Computed properties of BaNiSe2 (R-3m)

The starting structure is that of BaO (Fm-3m), with O replaced by Se and half of the Ba replaced by Ni in one ordered arrangement.

Method
PBEsol: plane-wave DFT (VASP), gave the structure
SevenNet-l3i5: machine-learned potential, relaxed for itself

Computing times, on virtual CPUs of a shared server
Method | k-points | One run
PBEsol (VASP) | 8×8×8 | 3.3 min on 8 CPUs
SevenNet-l3i5 | n/a | 1.7 s on 1 CPU
One run is the wall time to compute the 8-atom cell from scratch, at fixed geometry with those k-points, plus any analysis of its bands, orbitals and charges, which differs between methods.

In PBEsol, the conduction edge lies off the points of symmetry and was only roughly located, which at times puts the electron mass 10% or more off. Bulk BaNiSe2 was computed with one antiparallel order, which can lower its symmetry. At its relaxed geometry under PBEsol, the parallel order ends about 40 meV per magnetic atom higher, and no other order was tried.

Structure
Trigonal, R-3m (No. 166, hexagonal axes), with a = 4.088 Å, c = 19.478 Å
Ni 3a (0, 0, 0)
Se 6c (0, 0, 0.2746)
Ba 3b (0, 0, 1/2)

Ba has 6 Se at 3.16 Å; Ni has 6 Se at 2.62 Å.

Properties
Property | Method and value
Band gap (eV) | PBEsol gives 0.34
Formation energy (eV/atom) | PBEsol gives −0.800, SevenNet-l3i5 gives −0.792
Volume per atom (Å³) | PBEsol gives 23.49, SevenNet-l3i5 gives 24.59
Harmonic-mean electron mass (m_e) | PBEsol gives 1.273

In PBEsol the valence edge is mainly Se p and Ni d; the conduction edge is mainly Ni d. In Quantum ESPRESSO, PBEsol gives a band gap of 0.00 eV.

Stability
At 0 K, SevenNet-l3i5 finds it unstable against strain.